Relaxed structures: Mn3Al2Si

In Mn3Al2Si, every Al atom was replaced by Ga or In. Each began in the structure of Mn3Al2Si, and the atoms and the lattice relaxed within its symmetry.

Mn3Al2Si (Cmmm), spin-polarized, relaxed in r2SCAN:
{"group": "Cmmm", "cell": {"a": 3.76, "b": 11.26, "c": 3.604}, "sites": [["Al", "4j", 0, 0.1657, 0.5], ["Mn", "2a", 0, 0, 0], ["Mn", "4i", 0, 0.3368, 0], ["Si", "2c", 0, 0.5, 0.5]]}

Mn3Al2Si (Cmmm), spin-polarized, relaxed in r2SCAN+rVV10:
{"group": "Cmmm", "cell": {"a": 3.752, "b": 11.241, "c": 3.591}, "sites": [["Al", "4j", 0, 0.1658, 0.5], ["Mn", "2a", 0, 0, 0], ["Mn", "4i", 0, 0.3369, 0], ["Si", "2c", 0, 0.5, 0.5]]}

Mn3Al2Si (Cmmm), spin-polarized, relaxed in HSEsol (doubtful):
{"group": "Cmmm", "cell": {"a": 3.833, "b": 11.541, "c": 3.794}, "sites": [["Al", "4j", 0, 0.1644, 0.5], ["Mn", "2a", 0, 0, 0], ["Mn", "4i", 0, 0.334, 0], ["Si", "2c", 0, 0.5, 0.5]]}

Mn3Al2Si (Cmmm), spin-polarized, relaxed in HSE06 (doubtful):
{"group": "Cmmm", "cell": {"a": 3.889, "b": 11.695, "c": 3.866}, "sites": [["Al", "4j", 0, 0.1646, 0.5], ["Mn", "2a", 0, 0, 0], ["Mn", "4i", 0, 0.3331, 0], ["Si", "2c", 0, 0.5, 0.5]]}

Mn3Ga2Si (Cmmm), spin-polarized, relaxed in PBEsol:
{"group": "Cmmm", "cell": {"a": 3.782, "b": 11.166, "c": 3.473}, "sites": [["Ga", "4j", 0, 0.1675, 0.5], ["Mn", "2a", 0, 0, 0], ["Mn", "4i", 0, 0.3402, 0], ["Si", "2c", 0, 0.5, 0.5]]}

Mn3Ga2Si (Cmmm), spin-polarized, relaxed in r2SCAN+rVV10:
{"group": "Cmmm", "cell": {"a": 3.744, "b": 11.175, "c": 3.643}, "sites": [["Ga", "4j", 0, 0.1663, 0.5], ["Mn", "2a", 0, 0, 0], ["Mn", "4i", 0, 0.3373, 0], ["Si", "2c", 0, 0.5, 0.5]]}

Mn3Ga2Si (Cmmm), spin-polarized, relaxed in HSEsol (doubtful):
{"group": "Cmmm", "cell": {"a": 3.88, "b": 11.65, "c": 3.828}, "sites": [["Ga", "4j", 0, 0.1659, 0.5], ["Mn", "2a", 0, 0, 0], ["Mn", "4i", 0, 0.3356, 0], ["Si", "2c", 0, 0.5, 0.5]]}

Mn3In2Si (Cmmm), spin-polarized, relaxed in PBEsol (doubtful: the cells may differ in a second way, such as a distortion that only some of them made, so their differences needn't come from the stated change):
{"group": "Cmmm", "cell": {"a": 4.341, "b": 13.398, "c": 3.106}, "sites": [["In", "4j", 0, 0.1771, 0.5], ["Mn", "2a", 0, 0, 0], ["Mn", "4i", 0, 0.3727, 0], ["Si", "2c", 0, 0.5, 0.5]]}

Mn3In2Si (Cmmm), spin-polarized, relaxed in r2SCAN+rVV10 (doubtful: the cells may differ in a second way, such as a distortion that only some of them made, so their differences needn't come from the stated change):
{"group": "Cmmm", "cell": {"a": 4.411, "b": 13.329, "c": 3.212}, "sites": [["In", "4j", 0, 0.1774, 0.5], ["Mn", "2a", 0, 0, 0], ["Mn", "4i", 0, 0.3717, 0], ["Si", "2c", 0, 0.5, 0.5]]}

Mn3In2Si (Cmmm), spin-polarized, relaxed in HSEsol (doubtful):
{"group": "Cmmm", "cell": {"a": 4.533, "b": 14.518, "c": 3.324}, "sites": [["In", "4j", 0, 0.1818, 0.5], ["Mn", "2a", 0, 0, 0], ["Mn", "4i", 0, 0.3686, 0], ["Si", "2c", 0, 0.5, 0.5]]}

Mn3Ga2Si (Cmmm), held on the lattice of Mn3Al2Si, spin-polarized, relaxed in r2SCAN:
{"group": "Cmmm", "cell": {"a": 3.759, "b": 11.261, "c": 3.604}, "sites": [["Ga", "4j", 0, 0.1664, 0.5], ["Mn", "2a", 0, 0, 0], ["Mn", "4i", 0, 0.3377, 0], ["Si", "2c", 0, 0.5, 0.5]]}

Mn3Ga2Si (Cmmm), held on the lattice of Mn3Al2Si, spin-polarized, relaxed in PBEsol:
{"group": "Cmmm", "cell": {"a": 3.806, "b": 11.321, "c": 3.381}, "sites": [["Ga", "4j", 0, 0.1683, 0.5], ["Mn", "2a", 0, 0, 0], ["Mn", "4i", 0, 0.3418, 0], ["Si", "2c", 0, 0.5, 0.5]]}

Mn3Ga2Si (Cmmm), held on the lattice of Mn3Al2Si, spin-polarized, relaxed in r2SCAN+rVV10:
{"group": "Cmmm", "cell": {"a": 3.753, "b": 11.238, "c": 3.592}, "sites": [["Ga", "4j", 0, 0.1665, 0.5], ["Mn", "2a", 0, 0, 0], ["Mn", "4i", 0, 0.3376, 0], ["Si", "2c", 0, 0.5, 0.5]]}

Mn3Ga2Si (Cmmm), held on the lattice of Mn3Al2Si, spin-polarized, relaxed in HSEsol (doubtful):
{"group": "Cmmm", "cell": {"a": 3.834, "b": 11.544, "c": 3.794}, "sites": [["Ga", "4j", 0, 0.166, 0.5], ["Mn", "2a", 0, 0, 0], ["Mn", "4i", 0, 0.3367, 0], ["Si", "2c", 0, 0.5, 0.5]]}
